MoAu6Zn (P4/mmm)

This crystal was modelled from MoPd6Zn (P4/mmm) by replacing Pd by Au.

Structure relaxed by r2SCAN in our DFT code. Also run on that structure: PBEsol+SOC (VASP). Relaxed separately: the hybrid HSE06 (our DFT code) and PBEsol (our DFT code).

Computing times, on virtual CPUs of a shared Intel Xeon server
Method | k-points | One run
r2SCAN (our DFT code) | 9×9×5 | 2.8 min on 1 CPU
PBEsol (our DFT code) | 9×9×5 | 91 s on 1 CPU
PBEsol+SOC (VASP) | 9×9×5 | not given
r2SCAN-L (VASP) | 9×9×5 | not given
r2SCAN+rVV10 (our DFT code) | 9×9×5 | 1.9 min on 2 CPUs
HSE06 (our DFT code) | 7×7×4 | 80 s on 8 CPUs
One run is the wall time to compute the 8-atom cell from scratch, at fixed geometry with those k-points, plus any analysis of its bands, orbitals and charges, which differs between methods.

r2SCAN tends to overstate a metal's moments. HSE06 tends to make a metal's bands too wide and its moments too large, so a GGA is often nearer to measurement. The density of states is a broadened average over interpolated bands, and can be 20% or more from the value at the Fermi level itself. Bulk MoAu6Zn was computed with parallel spins. At its relaxed geometry under PBEsol, the lower of two antiparallel starts ends within 15 meV per magnetic atom, so the true order is left open. That test may not hold for r2SCAN, which finds much larger moments. A review of the runs doubts the density of states, spin moment per atom and formation energy from PBEsol+SOC (VASP) and r2SCAN-L (VASP), as a missing or small moment may come from starting with too little spin, or none.

Property | r2SCAN | HSE06 | PBEsol | PBEsol+SOC
Formation energy (eV/atom) | 0.141 | 0.124 | 0.171 | n/a
Spin moment per atom (μB) | 0.45 | 0.49 | 0.33 | 0.00
Volume per atom (Å³) | 17.25 | 17.38 | 16.65 | n/a
Bulk modulus (GPa) | n/a | 137 | 154 | n/a
Density of states at E_F (states/eV per atom) | 0.38 | 0.32 | 0.79 | 0.94
Shear modulus (GPa) | n/a | n/a | 22 | n/a
Debye temperature from elasticity (K) | n/a | n/a | 152 | n/a

It has no band gap in r2SCAN, and the states at the Fermi level are mainly Mo d, Au s and Au d. It has none in HSE06 either.

At 0 K, r2SCAN finds no imaginary vibration at the zone centre. In r2SCAN it is unstable against its elements.

The crystal is tetragonal (P4/mmm). Its primitive cell in POSCAR format:
MoAu6Zn
1.0
4.1632 0 0
0 4.1632 0
0 0 7.9626
Zn Mo Au
1 1 6
Direct
0 0 0.5
0 0 0
0.5 0.5 0
0.5 0.5 0.5
0 0.5 0.2554
0 0.5 0.7446
0.5 0 0.2554
0.5 0 0.7446